Relaxed structures: Pt3NiGeSi3

Hydrostatic pressure was applied to Pt3NiGeSi3. The atoms and the lattice relaxed at each pressure.

Pt3NiGeSi3 (Pm), at 2.5 GPa, relaxed in PBEsol (VASP):
{"group": "Pm", "cell": {"a": 5.466, "b": 3.552, "c": 5.88, "beta": 90.07}, "sites": [["Ge", "1a", 0.6666, 0, 0.8997], ["Ni", "1b", 0.4905, 0.5, 0.6875], ["Pt", "1a", 0.0039, 0, 0.1968], ["Pt", "1a", 0.5027, 0, 0.3223], ["Pt", "1b", 0.0049, 0.5, 0.8016], ["Si", "1a", 0.188, 0, 0.5909], ["Si", "1b", 0.3303, 0.5, 0.077], ["Si", "1b", 0.8131, 0.5, 0.4242]]}

Pt3NiGeSi3 (Pm), at 5 GPa, relaxed in PBEsol (VASP):
{"group": "Pm", "cell": {"a": 5.445, "b": 3.538, "c": 5.855, "beta": 90.07}, "sites": [["Ge", "1a", 0.6656, 0, 0.8994], ["Ni", "1b", 0.4896, 0.5, 0.687], ["Pt", "1a", 0.0047, 0, 0.1963], ["Pt", "1a", 0.5036, 0, 0.3227], ["Pt", "1b", 0.0038, 0.5, 0.8024], ["Si", "1a", 0.1876, 0, 0.5912], ["Si", "1b", 0.3312, 0.5, 0.0767], ["Si", "1b", 0.8139, 0.5, 0.4243]]}

Pt3NiGeSi3 (Pm), at 7.5 GPa, relaxed in PBEsol (VASP):
{"group": "Pm", "cell": {"a": 5.424, "b": 3.524, "c": 5.831, "beta": 90.08}, "sites": [["Ge", "1a", 0.6646, 0, 0.8992], ["Ni", "1b", 0.4888, 0.5, 0.6865], ["Pt", "1a", 0.0054, 0, 0.1958], ["Pt", "1a", 0.5044, 0, 0.3231], ["Pt", "1b", 0.0029, 0.5, 0.8031], ["Si", "1a", 0.1873, 0, 0.5914], ["Si", "1b", 0.332, 0.5, 0.0764], ["Si", "1b", 0.8146, 0.5, 0.4244]]}
